Relaxed structures: Sc14Hf14Ir20Pd

A second Pd atom was put on Ir sites at different distances from the first, in Pd-doped Sc2Hf2Ir3. All runs used one cell of 49 atoms, in which the atoms and the lattice relaxed.

Sc14Hf14Ir20Pd (R3), relaxed in r2SCAN:
{"group": "R3", "cell": {"a": 12.016, "c": 22.4}, "sites": [["Hf", "3a", 0, 0, 0.3804], ["Hf", "3a", 0, 0, 0.6206], ["Hf", "9b", 0.0482, 0.8085, 0.288], ["Hf", "9b", 0.0483, 0.8092, 0.046], ["Hf", "9b", 0.1422, 0.4286, 0.3794], ["Hf", "9b", 0.144, 0.4288, 0.6212], ["Ir", "3a", 0, 0, 0.0003], ["Ir", "3a", 0, 0, 0.7457], ["Ir", "9b", 0.0469, 0.809, 0.6666], ["Ir", "9b", 0.0481, 0.81, 0.4125], ["Ir", "9b", 0.0483, 0.8097, 0.9207], ["Ir", "9b", 0.1423, 0.4282, 0.254], ["Ir", "9b", 0.1436, 0.4293, 0.9997], ["Ir", "9b", 0.1436, 0.4288, 0.7461], ["Pd", "3a", 0, 0, 0.2549], ["Sc", "3a", 0, 0, 0.1266], ["Sc", "3a", 0, 0, 0.871], ["Sc", "9b", 0.046, 0.8087, 0.7953], ["Sc", "9b", 0.0479, 0.8098, 0.5377], ["Sc", "9b", 0.1376, 0.4217, 0.8707], ["Sc", "9b", 0.1437, 0.4289, 0.1288]]}

Sc14Hf14Ir20Pd (R3), relaxed in PBEsol:
{"group": "R3", "cell": {"a": 11.956, "c": 22.166}, "sites": [["Hf", "3a", 0, 0, 0.3796], ["Hf", "3a", 0, 0, 0.6194], ["Hf", "9b", 0.0469, 0.238, 0.2871], ["Hf", "9b", 0.0485, 0.2379, 0.0456], ["Hf", "9b", 0.1419, 0.7149, 0.3789], ["Hf", "9b", 0.1425, 0.7149, 0.6205], ["Ir", "3a", 0, 0, 0.2543], ["Ir", "3a", 0, 0, 0.9996], ["Ir", "9b", 0.0474, 0.2383, 0.4127], ["Ir", "9b", 0.0475, 0.2373, 0.667], ["Ir", "9b", 0.0481, 0.2378, 0.9205], ["Ir", "9b", 0.1424, 0.7137, 0.0001], ["Ir", "9b", 0.1431, 0.7149, 0.746], ["Ir", "9b", 0.1433, 0.7148, 0.2542], ["Pd", "3a", 0, 0, 0.7451], ["Sc", "3a", 0, 0, 0.1291], ["Sc", "3a", 0, 0, 0.8731], ["Sc", "9b", 0.0481, 0.2378, 0.5377], ["Sc", "9b", 0.0492, 0.2447, 0.7961], ["Sc", "9b", 0.1421, 0.7127, 0.8712], ["Sc", "9b", 0.1431, 0.7146, 0.1291]]}

Sc14Hf14Ir19Pd2 (P1), close pair, relaxed in r2SCAN:
49
Lattice="-2.2726 6.5621 -7.4696 -6.8197 1.312 7.4698 4.5455 5.2489 7.4688" pbc="T T T"
Ir -2.273 6.564 -7.462
Sc -2.271 6.565 -4.631
Sc -2.27 3.858 -2.899
Sc -4.614 7.909 -2.899
Sc 0.066 7.918 -2.924
Pd -2.268 6.563 -1.748
Hf -4.558 5.237 -1.015
Hf 0.019 5.216 -1.024
Hf -2.3 9.219 -1.023
Ir -2.272 3.945 -0.007
Ir -4.539 7.868 -0.008
Pd -0.008 7.869 -0.008
Hf -0.004 2.632 1.029
Hf -6.809 6.564 1.028
Hf -0.005 10.513 1.038
Hf -2.297 6.547 1.068
Ir -2.27 1.308 1.781
Ir -4.546 5.244 1.774
Ir 0.002 5.259 1.765
Ir -6.826 9.19 1.781
Ir -2.277 9.182 1.766
Ir 2.276 9.191 1.775
Sc -2.269 3.94 2.889
Sc -4.548 7.865 2.887
Sc -0.009 7.877 2.908
Sc -4.545 5.243 4.577
Sc -0.003 5.255 4.578
Sc -2.274 9.188 4.579
Ir -6.827 3.935 5.692
Ir -2.28 3.935 5.692
Ir 2.272 3.925 5.698
Ir -4.553 7.882 5.698
Ir 0.005 7.873 5.691
Ir -2.265 11.815 5.692
Hf -2.273 6.563 6.439
Hf -4.517 10.516 6.445
Hf -4.557 2.63 6.452
Hf 2.271 6.549 6.452
Ir -0.005 5.243 7.467
Ir -4.55 5.255 7.466
Ir -2.264 9.189 7.467
Hf -2.284 3.935 8.502
Hf -4.523 7.872 8.51
Hf 0.005 7.867 8.502
Ir -2.271 6.559 9.24
Sc -0.011 5.239 10.353
Sc -4.55 5.266 10.351
Sc -2.255 9.18 10.354
Sc -2.271 6.56 12.048

Sc14Hf14Ir19Pd2 (P1), close pair, relaxed in PBEsol:
49
Lattice="-2.2609 6.5278 -7.3909 -6.784 1.3053 7.3911 4.5221 5.2219 7.3904" pbc="T T T"
Ir -2.261 6.529 -7.382
Sc -2.26 6.531 -4.575
Sc -2.258 3.842 -2.871
Sc -4.587 7.867 -2.871
Sc 0.062 7.875 -2.893
Pd -2.256 6.529 -1.732
Hf -4.534 5.21 -1.012
Hf 0.018 5.191 -1.019
Hf -2.286 9.17 -1.017
Ir -2.26 3.925 -0.007
Ir -4.515 7.827 -0.007
Pd -0.009 7.828 -0.008
Hf -0.004 2.618 1.021
Hf -6.773 6.529 1.02
Hf -0.005 10.457 1.029
Hf -2.283 6.514 1.061
Ir 0.002 5.232 1.749
Ir -2.264 9.134 1.749
Ir -2.258 1.301 1.763
Ir -4.523 5.216 1.756
Ir -6.79 9.142 1.764
Ir 2.264 9.143 1.758
Sc -2.258 3.919 2.861
Sc -4.525 7.824 2.86
Sc -0.008 7.837 2.879
Sc -4.521 5.216 4.526
Sc -0.003 5.228 4.527
Sc -2.262 9.14 4.528
Ir -6.791 3.914 5.631
Ir -2.268 3.916 5.631
Ir 2.26 3.905 5.637
Ir -4.528 7.84 5.637
Ir 0.004 7.832 5.63
Ir -2.253 11.754 5.631
Hf -4.532 2.616 6.38
Hf -2.261 6.529 6.366
Hf 2.259 6.516 6.38
Hf -4.495 10.46 6.374
Ir -4.526 5.227 7.389
Ir -0.004 5.217 7.389
Ir -2.253 9.14 7.389
Hf -2.271 3.915 8.416
Hf -4.501 7.831 8.423
Hf 0.005 7.827 8.415
Ir -2.259 6.525 9.144
Sc -4.526 5.238 10.246
Sc -0.01 5.213 10.248
Sc -2.243 9.132 10.248
Sc -2.258 6.526 11.919

Sc14Hf14Ir19Pd2 (P-1), middle pair, relaxed in r2SCAN:
{"group": "P-1", "cell": {"a": 10.209, "b": 10.21, "c": 10.21, "alpha": 72.08, "beta": 72.08, "gamma": 72.08}, "sites": [["Hf", "2i", 0.0499, 0.836, 0.4779], ["Hf", "2i", 0.0919, 0.7369, 0.8077], ["Hf", "2i", 0.1904, 0.4083, 0.7652], ["Hf", "2i", 0.2372, 0.3083, 0.0927], ["Hf", "2i", 0.3359, 0.9774, 0.05], ["Hf", "2i", 0.378, 0.8791, 0.3788], ["Hf", "2i", 0.478, 0.5497, 0.333], ["Ir", "1c", 0, 0.5, 0], ["Ir", "2i", 0.0323, 0.3886, 0.3177], ["Ir", "2i", 0.1121, 0.1826, 0.9681], ["Ir", "2i", 0.1441, 0.0713, 0.2861], ["Ir", "2i", 0.1748, 0.9605, 0.6033], ["Ir", "2i", 0.2543, 0.7538, 0.2543], ["Ir", "2i", 0.2872, 0.6419, 0.5708], ["Ir", "2i", 0.3171, 0.5326, 0.8879], ["Ir", "2i", 0.4284, 0.2156, 0.8553], ["Ir", "2i", 0.4608, 0.1025, 0.1753], ["Pd", "2i", 0.397, 0.3267, 0.5408], ["Sc", "2i", 0.0158, 0.942, 0.1562], ["Sc", "2i", 0.1296, 0.6297, 0.1268], ["Sc", "2i", 0.1516, 0.521, 0.4396], ["Sc", "2i", 0.2693, 0.1982, 0.4124], ["Sc", "2i", 0.297, 0.0817, 0.7341], ["Sc", "2i", 0.4088, 0.7734, 0.7055], ["Sc", "2i", 0.4429, 0.6562, 0.0142]]}

Sc14Hf14Ir19Pd2 (P-1), middle pair, relaxed in PBEsol:
{"group": "P-1", "cell": {"a": 10.125, "b": 10.125, "c": 10.126, "alpha": 72.35, "beta": 72.35, "gamma": 72.35}, "sites": [["Hf", "2i", 0.0498, 0.8358, 0.4778], ["Hf", "2i", 0.0922, 0.737, 0.8078], ["Hf", "2i", 0.1902, 0.408, 0.7649], ["Hf", "2i", 0.2373, 0.3084, 0.0928], ["Hf", "2i", 0.3358, 0.9774, 0.0498], ["Hf", "2i", 0.3782, 0.8793, 0.379], ["Hf", "2i", 0.4776, 0.5494, 0.3327], ["Ir", "1c", 0, 0.5, 0], ["Ir", "2i", 0.0325, 0.3887, 0.3177], ["Ir", "2i", 0.1119, 0.1826, 0.9681], ["Ir", "2i", 0.144, 0.0715, 0.2861], ["Ir", "2i", 0.1749, 0.9607, 0.6033], ["Ir", "2i", 0.2543, 0.7538, 0.2541], ["Ir", "2i", 0.2873, 0.6419, 0.5708], ["Ir", "2i", 0.3172, 0.5326, 0.8881], ["Ir", "2i", 0.4283, 0.2155, 0.8555], ["Ir", "2i", 0.4608, 0.1026, 0.1754], ["Pd", "2i", 0.397, 0.3267, 0.5409], ["Sc", "2i", 0.0156, 0.942, 0.1561], ["Sc", "2i", 0.1298, 0.6298, 0.1269], ["Sc", "2i", 0.1517, 0.5206, 0.4396], ["Sc", "2i", 0.2696, 0.1986, 0.4127], ["Sc", "2i", 0.297, 0.0819, 0.7336], ["Sc", "2i", 0.4093, 0.7735, 0.7052], ["Sc", "2i", 0.4429, 0.6562, 0.0139]]}

Sc14Hf14Ir19Pd2 (P1), far pair, relaxed in r2SCAN:
49
Lattice="-2.2728 6.5618 -7.4683 -6.8179 1.3126 7.4684 4.5456 5.2499 7.4687" pbc="T T T"
Ir -2.271 6.562 -7.459
Sc -2.271 6.558 -4.628
Sc -2.266 3.858 -2.9
Sc -4.613 7.908 -2.898
Sc 0.062 7.914 -2.899
Pd -2.274 6.556 -1.758
Hf -4.559 5.24 -1.015
Hf 0.015 5.244 -1.016
Hf -2.275 9.177 -1.022
Ir -2.272 3.947 -0.007
Ir -4.538 7.868 -0.008
Ir -0.007 7.87 -0.008
Hf -0.005 2.635 1.03
Hf -6.808 6.563 1.031
Hf 0.015 10.479 1.038
Hf -2.272 6.561 1.053
Ir -2.274 1.304 1.775
Ir -4.54 5.249 1.773
Ir 0.002 5.255 1.773
Ir -6.828 9.189 1.781
Ir -2.277 9.189 1.765
Ir 2.281 9.189 1.781
Sc -2.266 3.949 2.887
Sc -4.546 7.866 2.888
Sc -0.007 7.874 2.886
Sc -4.545 5.25 4.578
Sc 0.002 5.252 4.557
Sc -2.279 9.189 4.579
Ir -6.822 3.94 5.692
Ir -2.272 3.934 5.698
Ir 2.271 3.933 5.699
Ir -4.55 7.882 5.692
Ir 0.005 7.872 5.697
Ir -2.267 11.817 5.691
Hf -2.293 6.574 6.429
Hf 2.293 6.562 6.445
Hf -4.556 2.63 6.452
Hf -4.533 10.506 6.452
Pd -0.004 5.245 7.467
Ir -4.551 5.255 7.465
Ir -2.266 9.189 7.466
Hf -2.3 3.923 8.509
Hf -4.544 7.883 8.5
Hf 0.006 7.893 8.509
Ir -2.27 6.56 9.233
Sc -0.011 5.238 10.374
Sc -4.553 5.265 10.351
Sc -2.254 9.186 10.352
Sc -2.269 6.564 12.049

Sc14Hf14Ir19Pd2 (P1), far pair, relaxed in PBEsol:
49
Lattice="-2.261 6.5278 -7.3897 -6.7827 1.3056 7.3896 4.5222 5.2225 7.3899" pbc="T T T"
Ir -2.26 6.528 -7.38
Sc -2.259 6.524 -4.573
Sc -2.254 3.842 -2.872
Sc -4.585 7.865 -2.87
Sc 0.058 7.87 -2.87
Pd -2.262 6.521 -1.74
Hf -4.535 5.212 -1.011
Hf 0.015 5.217 -1.011
Hf -2.264 9.13 -1.018
Ir -2.26 3.927 -0.007
Ir -4.514 7.827 -0.008
Ir -0.007 7.829 -0.008
Hf -0.005 2.621 1.022
Hf -6.773 6.528 1.022
Hf -2.26 6.527 1.047
Hf 0.014 10.425 1.029
Ir -2.266 9.142 1.748
Ir -2.263 1.297 1.758
Ir -4.517 5.222 1.755
Ir 0.002 5.228 1.756
Ir -6.794 9.141 1.764
Ir 2.269 9.142 1.764
Sc -2.255 3.927 2.859
Sc -4.524 7.825 2.86
Sc -0.006 7.835 2.859
Sc -4.521 5.223 4.527
Sc 0.002 5.225 4.508
Sc -2.268 9.14 4.527
Ir -6.785 3.919 5.631
Ir -2.26 3.915 5.636
Ir 2.259 3.914 5.637
Ir -4.526 7.841 5.63
Ir 0.004 7.83 5.635
Ir -2.256 11.754 5.63
Hf -4.532 2.616 6.38
Hf -2.28 6.539 6.357
Hf 2.279 6.527 6.374
Hf -4.511 10.451 6.38
Ir -4.527 5.227 7.387
Pd -0.004 5.218 7.389
Ir -2.255 9.141 7.388
Hf -2.287 3.904 8.422
Hf -4.52 7.841 8.414
Hf 0.006 7.85 8.422
Ir -2.258 6.526 9.138
Sc -4.528 5.237 10.245
Sc -2.241 9.139 10.246
Sc -0.011 5.211 10.266
Sc -2.258 6.53 11.919
